Tetragonal CaPd2Sn from first principles

The starting structure is a calculated one from the Alexandria database (agm001199980).

Method
Structure relaxed by r2SCAN in our DFT code. Relaxed separately: the hybrid HSE06 (our DFT code).

Computing times, on virtual CPUs of a shared AMD EPYC server
Method | k-points | One run
r2SCAN (our DFT code) | 8×8×11 | 31 s on 1 CPU
r2SCAN (VASP) | 8×8×11 | not given
r2SCAN+SOC (our DFT code) | 8×8×11 | 52 s on 1 CPU
HSE06 (our DFT code) | 7×7×9 | 24 s on 4 CPUs
One run is the wall time to compute the 4-atom cell from scratch, at fixed geometry with those k-points, plus any analysis of its bands, orbitals and charges, which differs between methods.

The plasma energy is the unscreened one, from the bands' slopes on the Fermi surface, which was sampled on a fine grid of its own, and not on the k-mesh. It is not the plasmon's energy, which is shifted by transitions between bands. Among metals that have been measured, Drude fits to optical data mostly come within 10% of such values for simple and noble metals. They are up to about 40% lower for transition metals and their compounds, and lower still for strongly correlated ones. The mean over directions is a root mean square. The product ρλ of resistivity and mean free path follows from the Fermi surface alone, which was sampled on a fine grid of its own, and not on the k-mesh. It assumes one mean free path λ for all electrons, and gives neither ρ nor λ by itself. The smaller it is, the less resistivity a thin film's or wire's surfaces add. As a guide to real films it is rough: among metals that have been measured, fits to resistivity against thickness match it for some, and are larger for most, at times tenfold. The mean over directions is a harmonic one, and can be far from the value in any one direction: here the values in the basal plane and along c differ by a factor of up to 2.0. HSE06 tends to make a metal's bands too wide and its moments too large, so a GGA is often nearer to measurement.

Structure
The crystal is tetragonal (P4/mmm). Its primitive cell in fractional coordinates:
a, b, c = 4.706, 4.706, 3.447 Å; α, β, γ = 90°, 90°, 90°
Ca 0 0 0
Pd 0 0.5 0.5
Pd 0.5 0 0.5
Sn 0.5 0.5 0

Properties
Property | r2SCAN | HSE06
Formation energy (eV/atom) | −0.659 | −0.795
Volume per atom (Å³) | 19.09 | 19.20
Drude plasma energy (mean over directions), in eV | 5.71 | n/a
Resistivity times mean free path, ρλ (mean over directions), in 10⁻¹⁶ Ω m² | 13.0 | n/a

It has no band gap in r2SCAN. It has none in HSE06 either.

Stability
At 0 K, PBEsol in our DFT code finds no imaginary vibration in a supercell of 144 atoms, though the machine-learned potential PET-OMat-S finds a vibration that is very soft or unstable.